Relaxed structures: SnSi9

In SnSi9, one Sn atom in 5 was replaced by Ga, Sb or Bi. All runs used one cell of 50 atoms, in which the atoms and the lattice relaxed.

Ga substituting for Sn in SnSi9 (I-4m2), 1 in 5, spin-polarized, relaxed in PBEsol (GPAW):
{"group": "I-4", "cell": {"a": 8.711, "c": 27.878}, "sites": [["Ga", "2d", 0, 0.5, 0.75], ["Si", "2b", 0, 0, 0.5], ["Si", "4e", 0, 0, 0.0968], ["Si", "4e", 0, 0, 0.3081], ["Si", "4f", 0, 0.5, 0.1447], ["Si", "4f", 0, 0.5, 0.5484], ["Si", "8g", 0.0941, 0.312, 0.806], ["Si", "8g", 0.0979, 0.7985, 0.8548], ["Si", "8g", 0.0995, 0.299, 0.192], ["Si", "8g", 0.0996, 0.8002, 0.0483], ["Si", "8g", 0.0996, 0.7999, 0.4517], ["Si", "8g", 0.1, 0.3001, 0], ["Si", "8g", 0.1002, 0.2996, 0.5965], ["Si", "8g", 0.1005, 0.7976, 0.6453], ["Si", "8g", 0.1008, 0.2995, 0.4034], ["Sn", "8g", 0.1044, 0.8017, 0.2494]]}

Sb substituting for Sn in SnSi9 (I-4m2), 1 in 5, relaxed in PBEsol (GPAW):
{"group": "I-4", "cell": {"a": 8.758, "c": 27.745}, "sites": [["Sb", "2b", 0, 0, 0.5], ["Si", "2c", 0, 0.5, 0.25], ["Si", "4e", 0, 0, 0.106], ["Si", "4e", 0, 0, 0.2978], ["Si", "4f", 0, 0.5, 0.0584], ["Si", "4f", 0, 0.5, 0.6537], ["Si", "8g", 0.0976, 0.7996, 0.9416], ["Si", "8g", 0.0985, 0.3003, 0.3941], ["Si", "8g", 0.0995, 0.3001, 0.202], ["Si", "8g", 0.0997, 0.3001, 0.798], ["Si", "8g", 0.1001, 0.7999, 0.75], ["Si", "8g", 0.1001, 0.8001, 0.3458], ["Si", "8g", 0.1006, 0.8002, 0.1539], ["Si", "8g", 0.1015, 0.797, 0.5586], ["Si", "8g", 0.1015, 0.2997, 0.6058], ["Sn", "8g", 0.1002, 0.2989, 0.0008]]}

Bi substituting for Sn in SnSi9 (I-4m2), 1 in 5, relaxed in PBEsol (GPAW):
{"group": "I-4", "cell": {"a": 8.768, "c": 27.804}, "sites": [["Bi", "2d", 0, 0.5, 0.75], ["Si", "2b", 0, 0, 0.5], ["Si", "4e", 0, 0, 0.0957], ["Si", "4e", 0, 0, 0.3085], ["Si", "4f", 0, 0.5, 0.1441], ["Si", "4f", 0, 0.5, 0.5478], ["Si", "8g", 0.0985, 0.2997, 0.1916], ["Si", "8g", 0.0991, 0.8016, 0.6435], ["Si", "8g", 0.0996, 0.3005, 0.4042], ["Si", "8g", 0.1, 0.7999, 0.4522], ["Si", "8g", 0.1, 0.3, 0], ["Si", "8g", 0.1001, 0.7998, 0.0478], ["Si", "8g", 0.1002, 0.3, 0.5957], ["Si", "8g", 0.1018, 0.8009, 0.8563], ["Si", "8g", 0.1042, 0.2917, 0.8103], ["Sn", "8g", 0.0991, 0.799, 0.2508]]}
